Computed properties of LiMoSe2 (R-3m)

This crystal was derived from LiMoO2 (R-3m) by replacing O by Se.

Method
r2SCAN: meta-GGA DFT (VASP), gave the structure
PBEsol: plane-wave DFT (VASP), relaxed for itself
PET-OMAD-S: machine-learned potential, relaxed for itself

Computing times, on virtual CPUs of a shared AMD EPYC server
Method | k-points | One run
r2SCAN (VASP) | 13×13×13 | 6 min on 1 CPU
PBEsol (VASP) | 13×13×13 | 2.6 min on 1 CPU
LAK (VASP) | 13×13×13 | 5.9 min on 1 CPU
PET-OMAD-S | n/a | under 1 s on 1 CPU
One run is the wall time to compute the 4-atom cell from scratch, at fixed geometry with those k-points, plus any analysis of its bands, orbitals and charges, which differs between methods.

A machine-learned potential finds that this structure, once disturbed, distorts and gains at least 180 meV per atom. The Fermi velocity is from interpolated bands, which at times puts it 10 to 20% too low. The density of states is a broadened average over interpolated bands, and can be 20% or more from the value at the Fermi level itself.

Properties
Formation energy (eV/atom): r2SCAN gives −0.647, PBEsol gives −0.586
Volume per atom (Å³): r2SCAN gives 17.89, PBEsol gives 17.14, PET-OMAD-S gives 17.01
Bulk modulus (GPa): PET-OMAD-S gives 65
Density of states at E_F (states/eV per atom): r2SCAN gives 0.76, PBEsol gives 0.65
Mean Fermi velocity (10⁵ m/s): r2SCAN gives 3.2, PBEsol gives 3.2

It has no band gap in r2SCAN, and the states at the Fermi level are mainly Mo d and Se p.

Stability
At 0 K, PET-OMAD-S finds it unstable, with imaginary vibration in a supercell of 64 atoms (down to 257i cm⁻¹).

Structure
{"space_group": "R-3m (No. 166, hexagonal axes)", "abc_angstrom": [3.471, 3.471, 20.582], "angles": [90, 90, 120], "sites": [["Li", "3b", 0, 0, 0.5], ["Se", "6c", 0, 0, 0.2533], ["Mo", "3a", 0, 0, 0]]}